Relaxed structures: Mo3Si

In Mo3Si, one Mo atom in 24 was replaced by La or Gd. All runs used one cell of 32 atoms, in which the atoms and the lattice relaxed.

La substituting for Mo in Mo3Si (Pm-3n), 1 in 24, relaxed in PBEsol:
{"group": "I-4m2", "cell": {"a": 9.818, "c": 9.793}, "sites": [["La", "2d", 0, 0.5, 0.75], ["Mo", "2a", 0, 0, 0], ["Mo", "2b", 0, 0, 0.5], ["Mo", "2c", 0, 0.5, 0.25], ["Mo", "4e", 0, 0, 0.2519], ["Mo", "4f", 0, 0.5, 0.0039], ["Mo", "16j", 0.1254, 0.2441, 0.6217], ["Mo", "16j", 0.1256, 0.2497, 0.127], ["Si", "8i", 0, 0.2394, 0.8808], ["Si", "8i", 0, 0.2507, 0.3745]]}

La substituting for Mo in Mo3Si (Pm-3n), 1 in 24, relaxed in r2SCAN:
{"group": "I-4m2", "cell": {"a": 9.873, "c": 9.841}, "sites": [["La", "2d", 0, 0.5, 0.75], ["Mo", "2a", 0, 0, 0], ["Mo", "2b", 0, 0, 0.5], ["Mo", "2c", 0, 0.5, 0.25], ["Mo", "4e", 0, 0, 0.252], ["Mo", "4f", 0, 0.5, 0.0044], ["Mo", "16j", 0.1255, 0.2439, 0.6216], ["Mo", "16j", 0.1257, 0.2498, 0.1269], ["Si", "8i", 0, 0.2387, 0.8809], ["Si", "8i", 0, 0.2505, 0.3744]]}

Gd substituting for Mo in Mo3Si (Pm-3n), 1 in 24, spin-polarized, relaxed in PBEsol:
{"group": "I-4m2", "cell": {"a": 9.789, "c": 9.758}, "sites": [["Gd", "2d", 0, 0.5, 0.75], ["Mo", "2a", 0, 0, 0], ["Mo", "2b", 0, 0, 0.5], ["Mo", "2c", 0, 0.5, 0.25], ["Mo", "4e", 0, 0, 0.2511], ["Mo", "4f", 0, 0.5, 0.0028], ["Mo", "16j", 0.1253, 0.2502, 0.1257], ["Mo", "16j", 0.1254, 0.2461, 0.6231], ["Si", "8i", 0, 0.2441, 0.8776], ["Si", "8i", 0, 0.2504, 0.3746]]}

Gd substituting for Mo in Mo3Si (Pm-3n), 1 in 24, spin-polarized, relaxed in r2SCAN:
{"group": "I-4m2", "cell": {"a": 9.841, "c": 9.813}, "sites": [["Gd", "2d", 0, 0.5, 0.75], ["Mo", "2a", 0, 0, 0], ["Mo", "2b", 0, 0, 0.5], ["Mo", "2c", 0, 0.5, 0.25], ["Mo", "4e", 0, 0, 0.2513], ["Mo", "4f", 0, 0.5, 0.004], ["Mo", "16j", 0.1254, 0.2502, 0.1257], ["Mo", "16j", 0.1255, 0.246, 0.623], ["Si", "8i", 0, 0.2435, 0.8779], ["Si", "8i", 0, 0.2501, 0.3744]]}
